Relaxed structures: Sr4Sn3O10

In Sr4Sn3O10, every Sn atom was replaced by Si or Pb. Each began in the structure of Sr4Sn3O10, and the atoms and the lattice relaxed within its symmetry.

Sr4Sn3O10 (I4/mmm), unstable to distortion according to a learned potential, relaxed in HSE06 (VASP):
{"group": "I4/mmm", "cell": {"a": 4.063, "c": 28.772}, "sites": [["O", "4c", 0, 0.5, 0], ["O", "4e", 0, 0, 0.0706], ["O", "4e", 0, 0, 0.2125], ["O", "8g", 0, 0.5, 0.14], ["Sn", "2a", 0, 0, 0], ["Sn", "4e", 0, 0, 0.1416], ["Sr", "4e", 0, 0, 0.2962], ["Sr", "4e", 0, 0, 0.4304]]}

Sr4Si3O10 (I4/mmm), relaxed in PBEsol (VASP):
{"group": "I4/mmm", "cell": {"a": 3.675, "c": 26.83}, "sites": [["O", "4c", 0, 0.5, 0], ["O", "4e", 0, 0, 0.0679], ["O", "4e", 0, 0, 0.2034], ["O", "8g", 0, 0.5, 0.1358], ["Si", "2a", 0, 0, 0], ["Si", "4e", 0, 0, 0.1364], ["Sr", "4e", 0, 0, 0.2982], ["Sr", "4e", 0, 0, 0.4323]]}

Sr4Si3O10 (I4/mmm), relaxed in r2SCAN (VASP):
{"group": "I4/mmm", "cell": {"a": 3.682, "c": 26.907}, "sites": [["O", "4c", 0, 0.5, 0], ["O", "4e", 0, 0, 0.0677], ["O", "4e", 0, 0, 0.2027], ["O", "8g", 0, 0.5, 0.1355], ["Si", "2a", 0, 0, 0], ["Si", "4e", 0, 0, 0.136], ["Sr", "4e", 0, 0, 0.2983], ["Sr", "4e", 0, 0, 0.4325]]}

Sr4Pb3O10 (I4/mmm), unstable to distortion according to a learned potential, relaxed in PBEsol (VASP):
{"group": "I4/mmm", "cell": {"a": 4.244, "c": 29.317}, "sites": [["O", "4c", 0, 0.5, 0], ["O", "4e", 0, 0, 0.0721], ["O", "4e", 0, 0, 0.2171], ["O", "8g", 0, 0.5, 0.1424], ["Pb", "2a", 0, 0, 0], ["Pb", "4e", 0, 0, 0.1448], ["Sr", "4e", 0, 0, 0.297], ["Sr", "4e", 0, 0, 0.4299]]}

Sr4Pb3O10 (I4/mmm), unstable to distortion according to a learned potential, relaxed in r2SCAN (VASP):
{"group": "I4/mmm", "cell": {"a": 4.248, "c": 29.449}, "sites": [["O", "4c", 0, 0.5, 0], ["O", "4e", 0, 0, 0.0718], ["O", "4e", 0, 0, 0.2164], ["O", "8g", 0, 0.5, 0.1421], ["Pb", "2a", 0, 0, 0], ["Pb", "4e", 0, 0, 0.1443], ["Sr", "4e", 0, 0, 0.2969], ["Sr", "4e", 0, 0, 0.4299]]}

Sr4Pb3O10 (I4/mmm), held on the lattice of Sr4Sn3O10, relaxed in HSE06 (VASP):
{"group": "I4/mmm", "cell": {"a": 4.063, "c": 28.772}, "sites": [["O", "4c", 0, 0.5, 0], ["O", "4e", 0, 0, 0.0719], ["O", "4e", 0, 0, 0.2169], ["O", "8g", 0, 0.5, 0.1411], ["Pb", "2a", 0, 0, 0], ["Pb", "4e", 0, 0, 0.1444], ["Sr", "4e", 0, 0, 0.2964], ["Sr", "4e", 0, 0, 0.4297]]}

Sr4Pb3O10 (I4/mmm), held on the lattice of Sr4Sn3O10, relaxed in PBEsol (VASP):
{"group": "I4/mmm", "cell": {"a": 4.068, "c": 28.719}, "sites": [["O", "4c", 0, 0.5, 0], ["O", "4e", 0, 0, 0.0722], ["O", "4e", 0, 0, 0.2179], ["O", "8g", 0, 0.5, 0.1409], ["Pb", "2a", 0, 0, 0], ["Pb", "4e", 0, 0, 0.145], ["Sr", "4e", 0, 0, 0.2969], ["Sr", "4e", 0, 0, 0.4297]]}

Sr4Pb3O10 (I4/mmm), held on the lattice of Sr4Sn3O10, relaxed in r2SCAN (VASP):
{"group": "I4/mmm", "cell": {"a": 4.069, "c": 28.839}, "sites": [["O", "4c", 0, 0.5, 0], ["O", "4e", 0, 0, 0.072], ["O", "4e", 0, 0, 0.2173], ["O", "8g", 0, 0.5, 0.1409], ["Pb", "2a", 0, 0, 0], ["Pb", "4e", 0, 0, 0.1446], ["Sr", "4e", 0, 0, 0.2967], ["Sr", "4e", 0, 0, 0.4298]]}
